Crystal record: TiNbSe4 (Cmmm)

This crystal was derived from TiNbO4 (Cmmm; itself made from NbO2 by substitution) by replacing O by Se.

We optimised the atoms and lattice with plane-wave PBEsol in our DFT code, keeping the symmetry. For comparison we relaxed it with the machine-learned potential MACE-MPA-0.

Computing times, on virtual CPUs of a shared Intel Xeon (Granite Rapids) server
Method | k-points | One run
PBEsol (our DFT code) | 6×6×10 | 77 s on 1 CPU
r2SCAN (VASP) | 6×6×10 | not given
MACE-MPA-0 | n/a | under 1 s on 1 CPU
One run is the wall time to compute the 6-atom cell from scratch, at fixed geometry with those k-points, plus any analysis of its bands, orbitals and charges, which differs between methods.

A machine-learned potential finds that this structure, once disturbed, distorts and gains at least 21 meV per atom. The density of states is a broadened average over interpolated bands, and can be 20% or more from the value at the Fermi level itself.

The crystal is orthorhombic (Cmmm). Its primitive cell in POSCAR format:
TiNbSe4
1.0
4.3816 -4.439 0
4.3816 4.439 0
0 0 3.4409
Se Ti Nb
4 1 1
Direct
0.2917 0.7083 0
0.7978 0.7978 0.5
0.7083 0.2917 0
0.2022 0.2022 0.5
0 0 0
0.5 0.5 0.5

Method | Formation energy (eV/atom) | Volume per atom (Å³) | Density of states at E_F (states/eV per atom) | Highest phonon at Γ (cm⁻¹)
PBEsol | −0.837 | 22.31 | 0.52 | 328
MACE-MPA-0 | −0.814 | 23.64 | n/a | 245

It has no band gap in PBEsol, and the states at the Fermi level are mainly Nb d, Ti d and Se p.

A sample of this composition has been made, with a cell that fits P-3m1 (Hotje et al., 2005).

At 0 K, PBEsol finds it unstable against strain.